Relaxed structures from a DFT study of Ta on C's site in SiC (F-43m)

They can include metastable forms and reference structures, such as a clean host or a free molecule. Learned potentials proposed many of the starting structures, and made any amorphous part.

A periodic cell (C35Si36Ta, charge +4, net moment 1 μB), relaxed in DD-RSH-CAM:
72
Lattice="0 -4.3567 8.7134 8.7134 0 4.3567 -4.3567 8.7134 0" pbc="T T T"
Si 0.028 0.06 0.029
C -1.19 3.343 1.056
Ta 1.892 1.909 1.904
Si -0.419 2.218 2.233
Si -2.238 4.407 2.19
Si 0.06 6.492 2.194
Si 2.352 -0.44 2.355
C 1.046 -1.164 3.338
C -1.207 1.053 3.347
C 3.267 1.074 3.26
C 1.086 3.262 3.251
C -1.09 5.451 3.265
C 3.291 5.476 3.289
C 1.108 7.628 3.264
Si 6.509 2.182 4.343
Si -0.025 0.004 4.377
Si 4.396 -0.038 4.386
Si -0.032 4.372 4.373
Si 4.361 4.369 4.366
Si -2.174 6.48 4.423
Si 2.206 6.565 4.365
Si 2.182 2.201 4.507
C 3.27 -1.092 5.444
C 1.068 1.104 5.44
C 5.436 1.096 5.442
C -1.089 3.252 5.436
C 1.131 5.436 5.4
C 5.42 5.474 5.445
C 3.291 3.284 5.465
C -3.279 5.422 5.468
C 3.291 7.672 5.471
Si -0.031 -2.175 6.499
Si 2.189 0.041 6.497
Si 6.497 -0.017 6.54
Si -0.012 2.188 6.55
Si -2.175 4.326 6.515
Si 2.179 4.366 6.541
Si 0.053 6.527 6.48
Si 4.323 6.521 6.535
Si 4.369 2.184 6.551
C 1.051 -1.026 7.524
C -1.003 5.399 7.52
C 5.432 -1.106 7.623
C -1.095 1.086 7.615
C 3.263 1.094 7.617
C 1.097 3.265 7.615
C 5.44 3.276 7.634
C 3.259 5.442 7.623
C -3.245 3.302 7.663
Si 2.24 -2.14 8.3
Si 6.547 -2.175 8.694
Si -0.012 0.009 8.696
Si 4.368 0.019 8.674
Si -2.186 2.153 8.699
Si 2.195 2.199 8.7
Si 0.039 4.351 8.701
Si 4.344 4.358 8.715
Si 6.467 2.183 8.763
C 5.484 -3.284 9.792
C 3.261 -1.12 9.785
C 7.603 -1.085 9.792
C 1.102 1.084 9.774
C 5.398 1.079 9.839
C -1.019 3.19 9.766
C 3.273 3.269 9.811
Si 4.516 -2.179 10.879
Si 6.534 0.01 10.884
Si 2.204 0.15 10.89
Si 4.362 2.212 10.908
Si 2.215 4.353 10.903
C 7.641 -3.237 12.003
C 5.446 -1.07 11.987

A periodic cell (C35Si36Ta, charge +3), relaxed in DD-RSH-CAM:
72
Lattice="0 -4.3567 8.7134 8.7134 0 4.3567 -4.3567 8.7134 0" pbc="T T T"
Si 0.066 0.074 0.07
C -1.202 3.351 1.05
Ta 1.875 1.878 1.879
Si 2.241 -0.413 2.246
Si -0.418 2.235 2.226
Si -2.241 4.41 2.188
Si 0.053 6.489 2.189
C 1.092 3.271 3.242
C -1.206 1.055 3.34
C 3.263 1.08 3.255
C -1.09 5.441 3.267
C 3.291 5.479 3.288
C 1.106 7.621 3.265
C 1.048 -1.199 3.351
Si 6.506 2.177 4.34
Si -0.02 -0.007 4.363
Si 4.369 -0.038 4.359
Si -0.027 4.362 4.364
Si 4.358 4.369 4.362
Si -2.18 6.475 4.413
Si 2.208 6.566 4.365
Si 2.187 2.2 4.477
C 3.266 -1.099 5.44
C 1.07 1.105 5.423
C 5.427 1.087 5.431
C -1.09 3.25 5.435
C 1.128 5.433 5.399
C 5.414 5.473 5.445
C 3.286 3.284 5.461
C -3.275 5.41 5.473
C 3.289 7.669 5.472
Si -0.029 -2.181 6.497
Si 2.186 0.043 6.483
Si 6.493 -0.017 6.534
Si -0.011 2.18 6.54
Si 4.366 2.18 6.543
Si -2.175 4.32 6.522
Si 2.174 4.359 6.538
Si 0.048 6.525 6.478
Si 4.314 6.516 6.543
C 1.05 -1.018 7.508
C -1.005 5.4 7.526
C 5.429 -1.106 7.62
C -1.093 1.076 7.605
C 3.262 1.091 7.613
C 1.092 3.259 7.614
C 5.438 3.271 7.629
C 3.25 5.431 7.626
C -3.243 3.295 7.668
Si 2.233 -2.127 8.3
Si 6.538 -2.183 8.694
Si -0.008 0.01 8.694
Si 4.359 0.008 8.679
Si -2.177 2.144 8.695
Si 2.192 2.192 8.702
Si 0.028 4.339 8.709
Si 4.345 4.352 8.718
Si 6.469 2.179 8.76
C 5.48 -3.29 9.799
C 3.262 -1.113 9.792
C 7.601 -1.092 9.785
C 1.109 1.076 9.777
C 5.396 1.078 9.836
C -1.007 3.158 9.77
C 3.273 3.265 9.812
Si 4.495 -2.184 10.884
Si 6.532 0.003 10.877
Si 2.208 0.134 10.891
Si 4.364 2.212 10.916
Si 2.217 4.348 10.912
C 7.652 -3.243 12.013
C 5.445 -1.071 11.982

A periodic cell (C35Si36Ta, charge +2, net moment 1 μB), relaxed in DD-RSH-CAM:
72
Lattice="0 -4.3567 8.7134 8.7134 0 4.3567 -4.3567 8.7134 0" pbc="T T T"
Si 0.091 0.103 0.101
C -1.201 3.362 1.047
Ta 1.752 1.74 1.751
Si -2.243 4.421 2.184
Si 0.065 6.486 2.186
Si 2.332 -0.432 2.336
Si -0.425 2.329 2.316
C 1.079 3.272 3.24
C -1.201 1.056 3.348
C 3.268 1.066 3.257
C -1.09 5.449 3.27
C 3.277 5.458 3.274
C 1.11 7.62 3.269
C 1.044 -1.196 3.363
Si 6.509 2.179 4.338
Si -0.02 -0.006 4.37
Si 4.371 -0.027 4.356
Si 2.175 2.189 4.411
Si -0.017 4.357 4.358
Si 4.352 4.364 4.354
Si -2.181 6.479 4.425
Si 2.213 6.559 4.361
C 3.272 -1.096 5.449
C 1.073 1.109 5.414
C 5.436 1.09 5.437
C -1.094 3.256 5.438
C 3.276 3.27 5.439
C 1.129 5.434 5.401
C 5.409 5.477 5.443
C -3.275 5.411 5.482
C 3.285 7.661 5.468
Si -0.028 -2.181 6.514
Si 6.507 -0.013 6.534
Si 2.185 0.055 6.48
Si -0.011 2.18 6.533
Si 4.363 2.183 6.533
Si -2.178 4.323 6.537
Si 2.178 4.35 6.529
Si 0.061 6.525 6.481
Si 4.315 6.526 6.542
C 1.049 -1.005 7.512
C -0.995 5.398 7.529
C 5.437 -1.103 7.62
C -1.099 1.08 7.603
C 3.269 1.096 7.612
C 1.096 3.254 7.61
C 5.436 3.275 7.628
C 3.252 5.428 7.625
C -3.253 3.29 7.665
Si 2.328 -2.03 8.288
Si 6.535 -2.186 8.7
Si -0.01 0.018 8.694
Si 4.358 0.005 8.687
Si -2.182 2.156 8.696
Si 2.192 2.186 8.704
Si 0.035 4.337 8.708
Si 4.344 4.353 8.723
Si 6.467 2.18 8.768
C 5.471 -3.289 9.8
C 3.268 -1.111 9.78
C 7.6 -1.095 9.791
C 1.113 1.067 9.778
C 5.398 1.083 9.837
C -0.996 3.158 9.765
C 3.27 3.265 9.813
Si 4.438 -2.195 10.875
Si 6.523 -0.003 10.881
Si 2.196 0.071 10.879
Si 4.357 2.205 10.921
Si 2.213 4.355 10.915
C 7.647 -3.245 12.012
C 5.428 -1.083 11.975

A periodic cell (C35Si36Ta, charge +1), relaxed in DD-RSH-CAM:
72
Lattice="0 -4.3567 8.7134 8.7134 0 4.3567 -4.3567 8.7134 0" pbc="T T T"
C -1.074 3.26 1.077
Si 0.088 2.088 2.089
Si -2.165 4.336 2.185
Si 2.17 4.382 2.196
Si -0.007 6.529 2.199
Si 2.375 -0.193 2.602
C 1.1 3.261 3.242
C -1.067 1.088 3.267
C -1.092 5.432 3.277
C 3.252 5.457 3.286
C 1.09 7.624 3.275
C 1.046 -1.178 3.382
C 3.36 1.14 3.373
Si 3.937 8.528 4.169
Si -2.159 2.192 4.349
Si -0.004 4.328 4.345
Si -0.022 0.015 4.381
Si 4.421 0.011 4.415
Si 2.178 2.227 4.363
Si 6.514 2.212 4.367
Si 4.338 4.369 4.371
Si -2.179 6.474 4.414
Si 2.121 6.479 4.373
C 3.267 -1.08 5.443
C 1.082 1.137 5.418
C 5.476 1.103 5.488
C -1.091 3.271 5.45
C 3.262 3.288 5.467
C -3.295 5.424 5.479
C 1.048 5.421 5.456
C 5.437 5.436 5.471
C 3.168 7.539 5.498
Si -0.021 -2.163 6.523
Si 4.352 -2.163 6.538
Si 2.175 0.069 6.475
Si -0.01 2.194 6.536
Si 4.359 2.197 6.546
Si -2.201 4.348 6.507
Si 2.164 4.365 6.548
Si 6.536 0.01 6.577
Si 4.346 6.512 6.558
C 1.043 -0.977 7.53
C 5.432 -1.081 7.635
C -1.103 1.113 7.629
C 3.263 1.103 7.62
C -3.29 3.258 7.64
C 1.071 3.272 7.63
C 5.447 3.273 7.632
C 3.248 5.446 7.643
C -1.112 5.46 7.618
Si 2.358 -1.767 8.524
Si 6.524 -2.16 8.717
Si -0.024 0.027 8.72
Si 4.405 0.071 8.718
Si -2.203 2.135 8.737
Si 2.165 2.181 8.714
Si 0.014 4.372 8.711
Si 4.341 4.351 8.715
Ta 1.645 -3.834 9.24
C 5.404 -3.246 9.782
C 7.597 -1.071 9.815
C 3.347 -0.973 9.838
C 1.078 1.099 9.808
C 5.463 1.142 9.811
C -1.095 3.267 9.823
C 3.246 3.27 9.799
Si 2.114 4.361 10.836
Si 4.366 -2.15 10.9
Si 6.518 0.024 10.903
Si 4.334 2.186 10.893
C 7.506 -3.222 11.896
C 5.432 -1.059 11.994

A periodic cell (C35Si36Ta, net moment 1 μB), relaxed in DD-RSH-CAM:
72
Lattice="0 -4.3567 8.7134 8.7134 0 4.3567 -4.3567 8.7134 0" pbc="T T T"
C -1.062 3.253 1.079
Si 0.126 2.052 2.054
Si -2.156 4.332 2.183
Si 2.17 4.387 2.198
Si -0.017 6.537 2.198
Si 2.366 -0.114 2.58
C 1.107 3.251 3.237
C -1.053 1.088 3.259
C -1.09 5.429 3.279
C 3.248 5.457 3.289
C 1.084 7.625 3.28
C 1.065 -1.158 3.373
C 3.377 1.145 3.416
Si 3.9 8.513 4.147
Si -2.15 2.185 4.344
Si -0.002 4.322 4.342
Si -0.014 0.017 4.381
Si 4.424 0.009 4.433
Si 2.184 2.227 4.377
Si 6.519 2.215 4.364
Si 4.339 4.37 4.372
Si -2.171 6.487 4.407
Si 2.115 6.478 4.377
C 1.084 1.134 5.429
C -1.093 3.267 5.448
C 3.272 -1.083 5.452
C 5.489 1.105 5.492
C 3.264 3.295 5.476
C -3.296 5.434 5.471
C 1.043 5.414 5.457
C 5.436 5.432 5.475
C 3.156 7.528 5.5
Si -0.017 -2.163 6.534
Si 4.346 -2.171 6.546
Si 2.181 0.062 6.488
Si -0.012 2.194 6.538
Si 4.364 2.199 6.545
Si -2.202 4.357 6.497
Si 6.545 0.01 6.576
Si 2.163 4.37 6.553
Si 4.354 6.526 6.557
C 1.057 -0.984 7.548
C 5.435 -1.078 7.636
C -1.103 1.112 7.627
C 3.265 1.111 7.618
C -3.307 3.241 7.617
C 1.065 3.276 7.633
C 5.453 3.274 7.635
C -1.115 5.463 7.617
C 3.251 5.452 7.643
Si 2.343 -1.797 8.591
Si 6.523 -2.158 8.721
Si -0.02 0.027 8.721
Si 4.403 0.077 8.713
Si -2.204 2.13 8.739
Si 2.16 2.183 8.711
Si 0 4.382 8.718
Si 4.342 4.356 8.713
Ta 1.63 -3.911 9.18
C 5.395 -3.239 9.781
C 7.604 -1.07 9.815
C 3.354 -0.941 9.841
C 1.074 1.103 9.811
C 5.466 1.141 9.805
C -1.094 3.266 9.83
C 3.24 3.273 9.791
Si 2.103 4.363 10.832
Si 4.343 -2.151 10.899
Si 6.519 0.025 10.9
Si 4.325 2.183 10.886
C 7.485 -3.22 11.878
C 5.431 -1.058 11.992

A periodic cell (C35Si36Ta, charge -1), relaxed in DD-RSH-CAM:
72
Lattice="0 -4.3567 8.7134 8.7134 0 4.3567 -4.3567 8.7134 0" pbc="T T T"
C -1.05 3.244 1.075
Si 0.146 2.023 2.028
Si -2.146 4.323 2.179
Si 2.177 4.386 2.195
Si -0.018 6.537 2.187
Si 2.373 -0.051 2.541
C 1.119 3.237 3.227
C -1.038 1.081 3.251
C -1.082 5.422 3.273
C 3.253 5.451 3.287
C 1.085 7.619 3.278
C 1.091 -1.141 3.353
C 3.394 1.143 3.439
Si 3.882 8.483 4.115
Si -2.138 2.173 4.337
Si 0.005 4.312 4.335
Si 0.001 0.011 4.376
Si 4.433 0.001 4.441
Si 2.194 2.221 4.382
Si 6.527 2.21 4.357
Si 4.346 4.363 4.368
Si -2.16 6.492 4.394
Si 2.118 6.472 4.375
C 1.093 1.124 5.432
C -1.088 3.256 5.44
C 3.281 -1.09 5.453
C 5.504 1.1 5.488
C 3.272 3.293 5.477
C -3.291 5.436 5.454
C 1.048 5.401 5.452
C 5.442 5.42 5.472
C 3.156 7.516 5.496
Si -0.002 -2.173 6.537
Si 4.348 -2.185 6.543
Si 2.191 0.047 6.494
Si -0.007 2.186 6.535
Si 4.372 2.192 6.538
Si -2.194 4.36 6.482
Si 4.371 6.533 6.547
Si 6.558 0.005 6.57
Si 2.169 4.368 6.551
C 5.442 -1.083 7.629
C 1.079 -1.004 7.564
C -1.096 1.102 7.62
C 3.273 1.108 7.611
C -3.304 3.219 7.591
C 1.067 3.274 7.629
C 5.462 3.265 7.631
C -1.111 5.457 7.604
C 3.262 5.453 7.634
Si 2.352 -1.836 8.645
Si 6.531 -2.164 8.718
Si -0.009 0.019 8.719
Si 4.41 0.078 8.704
Si -2.196 2.118 8.738
Si 2.163 2.179 8.704
Si -0.008 4.386 8.718
Si 4.348 4.355 8.705
Ta 1.625 -3.963 9.132
C 5.397 -3.239 9.774
C 7.618 -1.078 9.812
C 3.368 -0.921 9.84
C 1.079 1.101 9.808
C 5.476 1.132 9.796
C -1.087 3.256 9.822
C 3.245 3.269 9.78
Si 2.103 4.359 10.823
Si 4.333 -2.16 10.89
Si 6.527 0.018 10.893
Si 4.328 2.172 10.873
C 7.481 -3.226 11.864
C 5.437 -1.065 11.985

A periodic cell (C35Si36Ta, charge +2, atomic moments summing to 0.6 μB), relaxed in r2SCAN:
72
Lattice="0 -4.3567 8.7134 8.7134 0 4.3567 -4.3567 8.7134 0" pbc="T T T"
C -1.056 3.241 1.069
Si 0.102 2.074 2.076
Si -2.155 4.321 2.183
Si 2.174 4.383 2.195
Si 0.002 6.519 2.203
Si 2.328 -0.148 2.605
C -1.051 1.075 3.248
C 1.112 3.241 3.227
C -1.086 5.424 3.272
C 3.257 5.453 3.282
C 1.09 7.619 3.27
C 1.051 -1.178 3.378
C 3.358 1.133 3.368
Si 3.924 8.564 4.211
Si -2.151 2.181 4.335
Si 0.006 4.318 4.331
Si -0.019 0.008 4.382
Si 4.422 0.003 4.411
Si 2.185 2.221 4.369
Si 6.512 2.209 4.362
Si 4.342 4.36 4.367
Si -2.168 6.472 4.407
Si 2.125 6.477 4.364
C 3.272 -1.088 5.442
C 1.087 1.126 5.419
C -1.081 3.259 5.438
C 5.477 1.098 5.479
C 3.268 3.282 5.463
C -3.29 5.423 5.468
C 1.056 5.415 5.454
C 5.444 5.424 5.469
C 3.171 7.535 5.497
Si -0.018 -2.166 6.517
Si 4.362 -2.162 6.529
Si 2.186 0.064 6.476
Si -0.002 2.186 6.531
Si 4.365 2.193 6.541
Si -2.19 4.339 6.466
Si 2.176 4.36 6.541
Si 6.532 0.004 6.572
Si 4.351 6.502 6.557
C 1.05 -0.982 7.53
C 5.436 -1.088 7.635
C -1.097 1.102 7.62
C 3.271 1.1 7.617
C -3.289 3.259 7.639
C 1.084 3.262 7.621
C 5.456 3.264 7.626
C 3.255 5.439 7.639
C -1.107 5.455 7.619
Si 2.318 -1.761 8.563
Si 6.534 -2.165 8.712
Si -0.018 0.023 8.715
Si 4.409 0.065 8.711
Si -2.196 2.096 8.729
Si 2.176 2.174 8.71
Si 4.349 4.343 8.707
Si 0.06 4.363 8.704
Ta 1.745 -3.935 9.146
C 5.418 -3.248 9.785
C 7.603 -1.078 9.81
C 3.345 -0.978 9.834
C 1.081 1.097 9.801
C 5.471 1.133 9.803
C -1.094 3.268 9.819
C 3.253 3.266 9.795
Si 2.124 4.351 10.837
Si 4.371 -2.153 10.899
Si 6.521 0.014 10.893
Si 4.332 2.173 10.879
C 7.513 -3.226 11.898
C 5.435 -1.064 11.988
